Relaxed structures: BeO

In BeO, every Be atom was replaced by Mg or Cd. Each began in the structure of BeO, and the atoms and the lattice relaxed within its symmetry.

BeO (Pm-3n), relaxed in LDA (Quantum ESPRESSO):
{"group": "Pm-3n", "cell": {"a": 4.606}, "sites": [["Be", "6c", 0, 0.5, 0.25], ["O", "6d", 0, 0.25, 0.5]]}

BeO (Pm-3n), relaxed in r2SCAN+rVV10 (VASP):
{"group": "Pm-3n", "cell": {"a": 4.643}, "sites": [["Be", "6c", 0, 0.5, 0.25], ["O", "6d", 0, 0.25, 0.5]]}

BeO (Pm-3n), relaxed in r2SCANh (VASP):
{"group": "Pm-3n", "cell": {"a": 4.638}, "sites": [["Be", "6c", 0, 0.5, 0.25], ["O", "6d", 0, 0.25, 0.5]]}

MgO (Pm-3n), relaxed in r2SCAN (VASP):
{"group": "Pm-3n", "cell": {"a": 5.567}, "sites": [["Mg", "6c", 0, 0.5, 0.25], ["O", "6d", 0, 0.25, 0.5]]}

CdO (Pm-3n), relaxed in LDA (Quantum ESPRESSO):
{"group": "Pm-3n", "cell": {"a": 6.136}, "sites": [["Cd", "6c", 0, 0.5, 0.25], ["O", "6d", 0, 0.25, 0.5]]}

CdO (Pm-3n), relaxed in r2SCAN+rVV10 (VASP):
{"group": "Pm-3n", "cell": {"a": 6.226}, "sites": [["Cd", "6c", 0, 0.5, 0.25], ["O", "6d", 0, 0.25, 0.5]]}

CdO (Pm-3n), relaxed in r2SCANh (VASP):
{"group": "Pm-3n", "cell": {"a": 6.229}, "sites": [["Cd", "6c", 0, 0.5, 0.25], ["O", "6d", 0, 0.25, 0.5]]}
